Relaxed structures: Ge5HfN8

In Ge5HfN8, one Ge atom in 10 (site 2 of 2) was replaced by Al, Ga or In. All runs used one cell of 28 atoms, in which the atoms and the lattice relaxed.

Al substituting for Ge (site 2 of 2) in Ge5HfN8 (I-4), 1 in 10, spin-polarized, relaxed in PBEsol (VASP):
{"group": "P-4", "cell": {"a": 6.962, "c": 6.913}, "sites": [["Al", "1c", 0.5, 0.5, 0], ["Ge", "1b", 0, 0, 0.5], ["Ge", "4h", 0.1128, 0.2495, 0.1293], ["Ge", "4h", 0.2527, 0.6115, 0.3708], ["Hf", "2g", 0, 0.5, 0.7522], ["N", "4h", 0.0336, 0.7401, 0.9077], ["N", "4h", 0.034, 0.7741, 0.3553], ["N", "4h", 0.2388, 0.4673, 0.5937], ["N", "4h", 0.2689, 0.4675, 0.1458]]}

Ga substituting for Ge (site 2 of 2) in Ge5HfN8 (I-4), 1 in 10, spin-polarized, relaxed in PBEsol (VASP):
{"group": "P-4", "cell": {"a": 6.964, "c": 6.942}, "sites": [["Ga", "1c", 0.5, 0.5, 0], ["Ge", "1b", 0, 0, 0.5], ["Ge", "4h", 0.1103, 0.2488, 0.13], ["Ge", "4h", 0.2525, 0.612, 0.3728], ["Hf", "2g", 0, 0.5, 0.7537], ["N", "4h", 0.0345, 0.7405, 0.9081], ["N", "4h", 0.0348, 0.775, 0.3557], ["N", "4h", 0.2389, 0.4681, 0.5952], ["N", "4h", 0.2632, 0.4683, 0.1485]]}

In substituting for Ge (site 2 of 2) in Ge5HfN8 (I-4), 1 in 10, spin-polarized, relaxed in PBEsol (VASP):
{"group": "P-4", "cell": {"a": 7.006, "c": 6.992}, "sites": [["Ge", "1b", 0, 0, 0.5], ["Ge", "4h", 0.0994, 0.2478, 0.1334], ["Ge", "4h", 0.2492, 0.6122, 0.3799], ["Hf", "2g", 0, 0.5, 0.7594], ["In", "1c", 0.5, 0.5, 0], ["N", "4h", 0.0389, 0.7787, 0.359], ["N", "4h", 0.0402, 0.7428, 0.9083], ["N", "4h", 0.2405, 0.4681, 0.6021], ["N", "4h", 0.2411, 0.47, 0.1574]]}
